Relaxed structures: NaLa2C3O9F

In NaLa2C3O9F, every Na atom was replaced by Li or Ag. Each began in the structure of NaLa2C3O9F, and the atoms and the lattice relaxed within its symmetry.

NaLa2C3O9F (P-6m2), relaxed in LDA (Quantum ESPRESSO):
{"group": "P-6m2", "cell": {"a": 5.024, "c": 8.478}, "sites": [["C", "1f", "2/3", "1/3", 0.5], ["C", "2h", "1/3", "2/3", 0.1949], ["F", "1a", 0, 0, 0], ["La", "2g", 0, 0, 0.2753], ["Na", "1e", "2/3", "1/3", 0], ["O", "3k", 0.3719, 0.1859, 0.5], ["O", "6n", 0.039, 0.5195, 0.1976]]}

NaLa2C3O9F (P-6m2), relaxed in r2SCAN+D3(BJ) (our DFT code):
{"group": "P-6m2", "cell": {"a": 5.086, "c": 8.622}, "sites": [["C", "1f", "2/3", "1/3", 0.5], ["C", "2h", "1/3", "2/3", 0.1934], ["F", "1a", 0, 0, 0], ["La", "2g", 0, 0, 0.2749], ["Na", "1e", "2/3", "1/3", 0], ["O", "3k", 0.3749, 0.1875, 0.5], ["O", "6n", 0.0422, 0.5211, 0.1961]]}

LiLa2C3O9F (P-6m2), relaxed in PBEsol (our DFT code):
{"group": "P-6m2", "cell": {"a": 5.039, "c": 8.475}, "sites": [["C", "1f", "2/3", "1/3", 0.5], ["C", "2h", "1/3", "2/3", 0.182], ["F", "1a", 0, 0, 0], ["La", "2g", 0, 0, 0.2717], ["Li", "1e", "2/3", "1/3", 0], ["O", "3k", 0.3716, 0.1858, 0.5], ["O", "6n", 0.038, 0.519, 0.1854]]}

LiLa2C3O9F (P-6m2), relaxed in LDA (Quantum ESPRESSO):
{"group": "P-6m2", "cell": {"a": 4.984, "c": 8.361}, "sites": [["C", "1f", "2/3", "1/3", 0.5], ["C", "2h", "1/3", "2/3", 0.1799], ["F", "1a", 0, 0, 0], ["La", "2g", 0, 0, 0.2715], ["Li", "1e", "2/3", "1/3", 0], ["O", "3k", 0.3701, 0.1851, 0.5], ["O", "6n", 0.036, 0.518, 0.1834]]}

AgLa2C3O9F (P-6m2), relaxed in PBEsol (our DFT code):
{"group": "P-6m2", "cell": {"a": 5.093, "c": 8.664}, "sites": [["Ag", "1e", "2/3", "1/3", 0], ["C", "1f", "2/3", "1/3", 0.5], ["C", "2h", "1/3", "2/3", 0.2037], ["F", "1a", 0, 0, 0], ["La", "2g", 0, 0, 0.2769], ["O", "3k", 0.3739, 0.1869, 0.5], ["O", "6n", 0.0415, 0.5207, 0.207]]}

AgLa2C3O9F (P-6m2), relaxed in LDA (Quantum ESPRESSO):
{"group": "P-6m2", "cell": {"a": 5.041, "c": 8.527}, "sites": [["Ag", "1e", "2/3", "1/3", 0], ["C", "1f", "2/3", "1/3", 0.5], ["C", "2h", "1/3", "2/3", 0.2024], ["F", "1a", 0, 0, 0], ["La", "2g", 0, 0, 0.2764], ["O", "3k", 0.3726, 0.1863, 0.5], ["O", "6n", 0.0398, 0.5199, 0.2057]]}

AgLa2C3O9F (P-6m2), relaxed in r2SCAN+D3(BJ) (our DFT code):
{"group": "P-6m2", "cell": {"a": 5.106, "c": 8.713}, "sites": [["Ag", "1e", "2/3", "1/3", 0], ["C", "1f", "2/3", "1/3", 0.5], ["C", "2h", "1/3", "2/3", 0.2036], ["F", "1a", 0, 0, 0], ["La", "2g", 0, 0, 0.277], ["O", "3k", 0.3757, 0.1879, 0.5], ["O", "6n", 0.0433, 0.5216, 0.2066]]}
